Relaxed structures: TiSnO4

Films of TiSnO4 with (100) faces were cut to different thicknesses. Each has the bulk's composition, and bare surfaces. The in-plane lattice was held at the bulk's, and all atoms relaxed.

TiSnO4 (I-4m2), relaxed in PBEsol (VASP):
{"group": "I-4m2", "cell": {"a": 3.847, "c": 10.29}, "sites": [["O", "4e", 0, 0, 0.2071], ["O", "4f", 0, 0.5, 0.5566], ["Sn", "2a", 0, 0, 0], ["Ti", "2d", 0, 0.5, 0.75]]}

The (100) surface of TiSnO4 (I-4m2), 3.8 Å film, relaxed in PBEsol (VASP):
12
Lattice="3.8473 0 0 0 10.2903 0 0 0 14.9236" pbc="T T F"
O 1.924 3.422 5.938
O 0 9.213 6.418
O 0 5.816 6.538
Sn 1.924 5.226 6.827
O 1.924 7.188 7.368
Ti 0 7.722 7.383
Ti 1.924 2.577 7.541
O 0 2.043 7.555
Sn 0 0.081 8.097
O 1.924 0.671 8.386
O 1.924 4.068 8.505
O 0 8.567 8.986

The (100) surface of TiSnO4 (I-4m2), 5.8 Å film, relaxed in PBEsol (VASP):
18
Lattice="3.8473 0 0 0 10.2903 0 0 0 16.8472" pbc="T T F"
O 0 5.691 5.875
O 1.924 7.282 6.337
Sn 1.924 5.178 6.432
O 1.924 3.23 6.58
Ti 0 7.642 6.687
O 0 9.407 6.797
Sn 0 0.285 8.424
O 1.924 0.766 8.424
O 0 2.323 8.424
Ti 1.924 2.821 8.424
O 1.924 4.91 8.424
O 0 7.218 8.424
O 0 9.407 10.05
Ti 0 7.642 10.16
O 1.924 3.23 10.268
Sn 1.924 5.178 10.415
O 1.924 7.282 10.51
O 0 5.691 10.972

The (100) surface of TiSnO4 (I-4m2), 7.7 Å film, relaxed in PBEsol (VASP):
24
Lattice="3.8473 0 0 0 10.2903 0 0 0 18.7709" pbc="T T F"
O 0 5.73 6.122
O 0 9.449 6.406
O 1.924 3.24 6.467
Sn 1.924 5.213 6.596
O 1.924 7.268 6.619
Ti 0 7.735 6.842
O 1.924 0.568 8.18
O 0 2.129 8.237
Ti 1.924 2.602 8.177
Sn 0 0.015 8.267
O 1.924 4.653 8.533
O 0 7.996 8.604
O 1.924 2.851 10.167
O 0 9.798 10.238
Sn 1.924 5.16 10.504
O 1.924 7.274 10.534
O 0 5.713 10.591
Ti 0 7.747 10.594
Ti 1.924 2.59 11.929
Sn 0 0.068 12.175
O 0 2.123 12.151
O 0 8.385 12.304
O 1.924 4.304 12.365
O 1.924 0.585 12.649
